Monoclinic Ba2AgCu from first principles

The starting structure is a calculated one from the Alexandria database (agm003629302).

r2SCAN: meta-GGA DFT (our DFT code), gave the structure
HSE06: hybrid DFT (our DFT code), at the r2SCAN geometry
PBEsol: plane-wave DFT (our DFT code), relaxed for itself
PET-OMAD-S: machine-learned potential, relaxed for itself

Computing times, on virtual CPUs of a shared AMD EPYC server
Method | k-points | One run
r2SCAN (our DFT code) | 6×8×4 | 2.5 min on 1 CPU
r2SCAN (VASP) | 6×8×4 | not given
PBEsol (our DFT code) | 6×8×4 | 2.2 min on 1 CPU
r2SCAN+rVV10 (our DFT code) | 6×8×4 | 87 s on 1 CPU
MS-B86bl (VASP) | 6×8×4 | not given
HSE06 (our DFT code) | 6×8×4 | 1.7 min on 8 CPUs
PET-OMAD-S | n/a | under 1 s on 1 CPU
One run is the wall time to compute the 8-atom cell from scratch, at fixed geometry with those k-points, plus any analysis of its bands, orbitals and charges, which differs between methods.

HSE06 tends to make a metal's bands too wide and its moments too large, so a GGA is often nearer to measurement. The density of states is a broadened average over interpolated bands, and can be 20% or more from the value at the Fermi level itself.

data_Ba2AgCu
_symmetry_space_group_name_H-M 'P21/m'
_symmetry_Int_Tables_number 11
_cell_length_a 6.741
_cell_length_b 4.713
_cell_length_c 9.308
_cell_angle_alpha 90
_cell_angle_beta 110.22
_cell_angle_gamma 90
loop_
_atom_site_label
_atom_site_fract_x
_atom_site_fract_y
_atom_site_fract_z
Cu1 0.3976 0.25 0.224
Ag1 0.3782 0.25 0.7198
Ba1 0.2265 0.75 0.4267
Ba2 0.7731 0.25 0.0634

Property | r2SCAN | HSE06 | PBEsol | PET-OMAD-S
Formation energy (eV/atom) | −0.106 | n/a | −0.092 | −0.063
Volume per atom (Å³) | 34.69 | n/a | 32.49 | 31.90
Bulk modulus (GPa) | n/a | n/a | 22 | 23
Density of states at E_F (states/eV per atom) | 0.74 | 0.64 | 0.75 | n/a
Shear modulus (GPa) | n/a | n/a | 11 | 12
Debye temperature from elasticity (K) | n/a | n/a | 146 | 153
Highest phonon at Γ (cm⁻¹) | n/a | n/a | 127 | 122

It has no band gap in r2SCAN. It has none in HSE06 either.

At 0 K, PBEsol finds no imaginary vibration at the zone centre.